Relaxed structures: Hf3ZrCN3

In Hf3ZrCN3, every Zr atom was replaced by Ti, Nb or Ta. Each began in the structure of Hf3ZrCN3, and the atoms and the lattice relaxed within its symmetry.

Hf3ZrCN3 (Pmm2), relaxed in optB88-vdW (VASP):
{"group": "Pmm2", "cell": {"a": 3.241, "b": 4.572, "c": 6.482}, "sites": [["C", "1c", 0.5, 0, 0.2449], ["Hf", "1a", 0, 0, 0.0042], ["Hf", "1d", 0.5, 0.5, 0.252], ["Hf", "1d", 0.5, 0.5, 0.7477], ["N", "1b", 0, 0.5, 0.5036], ["N", "1b", 0, 0.5, 0.9954], ["N", "1c", 0.5, 0, 0.7559], ["Zr", "1a", 0, 0, 0.4964]]}

Hf3ZrCN3 (Pmm2), relaxed in r2SCAN (our DFT code):
{"group": "Pmm2", "cell": {"a": 3.236, "b": 4.562, "c": 6.474}, "sites": [["C", "1c", 0.5, 0, 0.2448], ["Hf", "1a", 0, 0, 0.0051], ["Hf", "1d", 0.5, 0.5, 0.2521], ["Hf", "1d", 0.5, 0.5, 0.7476], ["N", "1b", 0, 0.5, 0.5046], ["N", "1b", 0, 0.5, 0.9946], ["N", "1c", 0.5, 0, 0.7556], ["Zr", "1a", 0, 0, 0.4956]]}

Hf3ZrCN3 (Pmm2), relaxed in r2SCAN-L (VASP):
{"group": "Pmm2", "cell": {"a": 3.234, "b": 4.561, "c": 6.471}, "sites": [["C", "1c", 0.5, 0, 0.244], ["Hf", "1a", 0, 0, 0.0047], ["Hf", "1d", 0.5, 0.5, 0.2527], ["Hf", "1d", 0.5, 0.5, 0.747], ["N", "1b", 0, 0.5, 0.5043], ["N", "1b", 0, 0.5, 0.9946], ["N", "1c", 0.5, 0, 0.7568], ["Zr", "1a", 0, 0, 0.4959]]}

Hf3TiCN3 (Pmm2), relaxed in r2SCAN (our DFT code):
{"group": "Pmm2", "cell": {"a": 3.179, "b": 4.495, "c": 6.354}, "sites": [["C", "1c", 0.5, 0, 0.2564], ["Hf", "1a", 0, 0, 0.0065], ["Hf", "1d", 0.5, 0.5, 0.2576], ["Hf", "1d", 0.5, 0.5, 0.7427], ["N", "1b", 0, 0.5, 0.5041], ["N", "1b", 0, 0.5, 0.9947], ["N", "1c", 0.5, 0, 0.747], ["Ti", "1a", 0, 0, 0.4909]]}

Hf3TiCN3 (Pmm2), relaxed in r2SCAN-L (VASP):
{"group": "Pmm2", "cell": {"a": 3.178, "b": 4.494, "c": 6.351}, "sites": [["C", "1c", 0.5, 0, 0.2559], ["Hf", "1a", 0, 0, 0.006], ["Hf", "1d", 0.5, 0.5, 0.2576], ["Hf", "1d", 0.5, 0.5, 0.7426], ["N", "1b", 0, 0.5, 0.5041], ["N", "1b", 0, 0.5, 0.9947], ["N", "1c", 0.5, 0, 0.7478], ["Ti", "1a", 0, 0, 0.4912]]}

Hf3NbCN3 (Pmm2), relaxed in r2SCAN (our DFT code):
{"group": "Pmm2", "cell": {"a": 3.202, "b": 4.513, "c": 6.423}, "sites": [["C", "1c", 0.5, 0, 0.2469], ["Hf", "1a", 0, 0, 0.0082], ["Hf", "1d", 0.5, 0.5, 0.2592], ["Hf", "1d", 0.5, 0.5, 0.7424], ["N", "1b", 0, 0.5, 0.5045], ["N", "1b", 0, 0.5, 0.994], ["N", "1c", 0.5, 0, 0.756], ["Nb", "1a", 0, 0, 0.4888]]}

Hf3NbCN3 (Pmm2), relaxed in r2SCAN-L (VASP):
{"group": "Pmm2", "cell": {"a": 3.201, "b": 4.512, "c": 6.421}, "sites": [["C", "1c", 0.5, 0, 0.246], ["Hf", "1a", 0, 0, 0.0073], ["Hf", "1d", 0.5, 0.5, 0.2593], ["Hf", "1d", 0.5, 0.5, 0.7419], ["N", "1b", 0, 0.5, 0.5041], ["N", "1b", 0, 0.5, 0.994], ["N", "1c", 0.5, 0, 0.7574], ["Nb", "1a", 0, 0, 0.4899]]}

Hf3TaCN3 (Pmm2), relaxed in optB88-vdW (VASP):
{"group": "Pmm2", "cell": {"a": 3.202, "b": 4.526, "c": 6.412}, "sites": [["C", "1c", 0.5, 0, 0.252], ["Hf", "1a", 0, 0, 0.0068], ["Hf", "1d", 0.5, 0.5, 0.2554], ["Hf", "1d", 0.5, 0.5, 0.7461], ["N", "1b", 0, 0.5, 0.503], ["N", "1b", 0, 0.5, 0.9961], ["N", "1c", 0.5, 0, 0.7501], ["Ta", "1a", 0, 0, 0.4905]]}

Hf3TaCN3 (Pmm2), relaxed in r2SCAN (our DFT code):
{"group": "Pmm2", "cell": {"a": 3.194, "b": 4.511, "c": 6.403}, "sites": [["C", "1c", 0.5, 0, 0.252], ["Hf", "1a", 0, 0, 0.0087], ["Hf", "1d", 0.5, 0.5, 0.2564], ["Hf", "1d", 0.5, 0.5, 0.7457], ["N", "1b", 0, 0.5, 0.5042], ["N", "1b", 0, 0.5, 0.9951], ["N", "1c", 0.5, 0, 0.7494], ["Ta", "1a", 0, 0, 0.4884]]}

Hf3TaCN3 (Pmm2), relaxed in r2SCAN-L (VASP):
{"group": "Pmm2", "cell": {"a": 3.195, "b": 4.513, "c": 6.401}, "sites": [["C", "1c", 0.5, 0, 0.2508], ["Hf", "1a", 0, 0, 0.0078], ["Hf", "1d", 0.5, 0.5, 0.2565], ["Hf", "1d", 0.5, 0.5, 0.7452], ["N", "1b", 0, 0.5, 0.5039], ["N", "1b", 0, 0.5, 0.9951], ["N", "1c", 0.5, 0, 0.7514], ["Ta", "1a", 0, 0, 0.4894]]}

Hf3TiCN3 (Pmm2), held on the lattice of Hf3ZrCN3, relaxed in PBEsol (our DFT code):
{"group": "Pmm2", "cell": {"a": 3.216, "b": 4.536, "c": 6.432}, "sites": [["C", "1c", 0.5, 0, 0.2564], ["Hf", "1a", 0, 0, 0.0063], ["Hf", "1d", 0.5, 0.5, 0.2578], ["Hf", "1d", 0.5, 0.5, 0.7425], ["N", "1b", 0, 0.5, 0.5035], ["N", "1b", 0, 0.5, 0.9951], ["N", "1c", 0.5, 0, 0.7476], ["Ti", "1a", 0, 0, 0.4909]]}

Hf3TiCN3 (Pmm2), held on the lattice of Hf3ZrCN3, relaxed in r2SCAN (our DFT code):
{"group": "Pmm2", "cell": {"a": 3.236, "b": 4.562, "c": 6.474}, "sites": [["C", "1c", 0.5, 0, 0.2549], ["Hf", "1a", 0, 0, 0.0079], ["Hf", "1d", 0.5, 0.5, 0.2588], ["Hf", "1d", 0.5, 0.5, 0.7418], ["N", "1b", 0, 0.5, 0.505], ["N", "1b", 0, 0.5, 0.9937], ["N", "1c", 0.5, 0, 0.7494], ["Ti", "1a", 0, 0, 0.4885]]}

Hf3TiCN3 (Pmm2), held on the lattice of Hf3ZrCN3, relaxed in r2SCAN-L (VASP):
{"group": "Pmm2", "cell": {"a": 3.234, "b": 4.561, "c": 6.471}, "sites": [["C", "1c", 0.5, 0, 0.2543], ["Hf", "1a", 0, 0, 0.0074], ["Hf", "1d", 0.5, 0.5, 0.2588], ["Hf", "1d", 0.5, 0.5, 0.7417], ["N", "1b", 0, 0.5, 0.5049], ["N", "1b", 0, 0.5, 0.9936], ["N", "1c", 0.5, 0, 0.7502], ["Ti", "1a", 0, 0, 0.4891]]}
